Relaxed structures: Ru4PtNi

The Ni and Pt atoms of Ru4PtNi were arranged in different patterns on the sites that they share. All patterns used one cell of 24 atoms with 8 of these sites, and the atoms and the lattice relaxed.

Ru4PtNi (Pm), Amm2 order, relaxed in r2SCAN:
{"group": "Pm", "cell": {"a": 2.702, "b": 4.269, "c": 7.078, "beta": 100.99}, "sites": [["Ni", "1b", 0.8853, 0.5, 0.77], ["Pt", "1b", 0.5524, 0.5, 0.1047], ["Ru", "1a", 0.1127, 0, 0.2258], ["Ru", "1a", 0.4404, 0, 0.8807], ["Ru", "1a", 0.7823, 0, 0.565], ["Ru", "1b", 0.227, 0.5, 0.4539]]}

Ru4PtNi (Pm), Amm2 order, relaxed in PBEsol:
{"group": "Pm", "cell": {"a": 2.689, "b": 4.253, "c": 7.045, "beta": 100.99}, "sites": [["Ni", "1b", 0.8855, 0.5, 0.7705], ["Pt", "1b", 0.5527, 0.5, 0.1053], ["Ru", "1a", 0.1125, 0, 0.2254], ["Ru", "1a", 0.4406, 0, 0.8811], ["Ru", "1a", 0.7819, 0, 0.5643], ["Ru", "1b", 0.2268, 0.5, 0.4534]]}

Ru4PtNi (Pm), Pm order, relaxed in PBEsol:
{"group": "Pm", "cell": {"a": 5.379, "b": 4.243, "c": 7.06, "beta": 100.72}, "sites": [["Ni", "1b", 0.0558, 0.5, 0.2272], ["Ni", "1b", 0.7229, 0.5, 0.8857], ["Pt", "1b", 0.2161, 0.5, 0.8891], ["Pt", "1b", 0.5634, 0.5, 0.2213], ["Ru", "1a", 0.1084, 0, 0.438], ["Ru", "1a", 0.269, 0, 0.1154], ["Ru", "1a", 0.4534, 0, 0.7802], ["Ru", "1a", 0.6109, 0, 0.4463], ["Ru", "1a", 0.7896, 0, 0.1067], ["Ru", "1a", 0.934, 0, 0.7793], ["Ru", "1b", 0.3894, 0.5, 0.555], ["Ru", "1b", 0.887, 0.5, 0.5558]]}

Ru4PtNi (Cm), Cm order with 50% unlike pairs, relaxed in PBEsol:
{"group": "Cm", "cell": {"a": 10.771, "b": 8.489, "c": 7.056, "beta": 101.02}, "sites": [["Ni", "2a", 0.1124, 0.5, 0.8843], ["Ni", "2a", 0.2781, 0.5, 0.2215], ["Ni", "2a", 0.3586, 0.5, 0.886], ["Ni", "2a", 0.3616, 0, 0.8842], ["Pt", "2a", 0.024, 0, 0.2235], ["Pt", "2a", 0.0291, 0.5, 0.2175], ["Pt", "2a", 0.1099, 0, 0.8842], ["Pt", "2a", 0.2791, 0, 0.2225], ["Ru", "2a", 0.196, 0.5, 0.5599], ["Ru", "2a", 0.1977, 0, 0.5598], ["Ru", "2a", 0.4416, 0.5, 0.5586], ["Ru", "2a", 0.4449, 0, 0.5629], ["Ru", "4b", 0.0559, 0.2506, 0.4484], ["Ru", "4b", 0.142, 0.255, 0.1084], ["Ru", "4b", 0.2256, 0.2542, 0.7814], ["Ru", "4b", 0.3055, 0.2534, 0.4424], ["Ru", "4b", 0.3849, 0.2534, 0.1049], ["Ru", "4b", 0.4695, 0.2464, 0.782]]}

Ru4PtNi (Cm), Cm order with 38% unlike pairs, relaxed in r2SCAN:
{"group": "Cm", "cell": {"a": 10.81, "b": 8.522, "c": 7.095, "beta": 100.9}, "sites": [["Ni", "2a", 0.0267, 0, 0.2266], ["Ni", "2a", 0.1127, 0.5, 0.8852], ["Ni", "2a", 0.2791, 0.5, 0.2219], ["Ni", "2a", 0.3607, 0.5, 0.8876], ["Pt", "2a", 0.0316, 0.5, 0.2226], ["Pt", "2a", 0.1053, 0, 0.8901], ["Pt", "2a", 0.2765, 0, 0.2277], ["Pt", "2a", 0.3627, 0, 0.8864], ["Ru", "2a", 0.1937, 0, 0.5562], ["Ru", "2a", 0.1951, 0.5, 0.5595], ["Ru", "2a", 0.4426, 0.5, 0.5509], ["Ru", "2a", 0.4463, 0, 0.557], ["Ru", "4b", 0.0555, 0.2466, 0.4415], ["Ru", "4b", 0.1406, 0.2536, 0.1097], ["Ru", "4b", 0.2221, 0.2572, 0.7818], ["Ru", "4b", 0.3048, 0.2543, 0.4417], ["Ru", "4b", 0.3887, 0.2604, 0.1117], ["Ru", "4b", 0.4718, 0.2507, 0.7777]]}

Ru4PtNi (Cm), Cm order with 38% unlike pairs, relaxed in PBEsol:
{"group": "Cm", "cell": {"a": 10.752, "b": 8.493, "c": 7.065, "beta": 100.89}, "sites": [["Ni", "2a", 0.0273, 0, 0.2268], ["Ni", "2a", 0.1127, 0.5, 0.8854], ["Ni", "2a", 0.2788, 0.5, 0.2223], ["Ni", "2a", 0.3607, 0.5, 0.8876], ["Pt", "2a", 0.0314, 0.5, 0.2229], ["Pt", "2a", 0.1056, 0, 0.8897], ["Pt", "2a", 0.2766, 0, 0.2275], ["Pt", "2a", 0.3625, 0, 0.8865], ["Ru", "2a", 0.1936, 0, 0.5559], ["Ru", "2a", 0.1952, 0.5, 0.5593], ["Ru", "2a", 0.4425, 0.5, 0.5511], ["Ru", "2a", 0.4463, 0, 0.5569], ["Ru", "4b", 0.0555, 0.2468, 0.4417], ["Ru", "4b", 0.1403, 0.2533, 0.1097], ["Ru", "4b", 0.2221, 0.2567, 0.7814], ["Ru", "4b", 0.3049, 0.254, 0.4419], ["Ru", "4b", 0.3888, 0.2597, 0.1116], ["Ru", "4b", 0.4718, 0.2507, 0.7776]]}
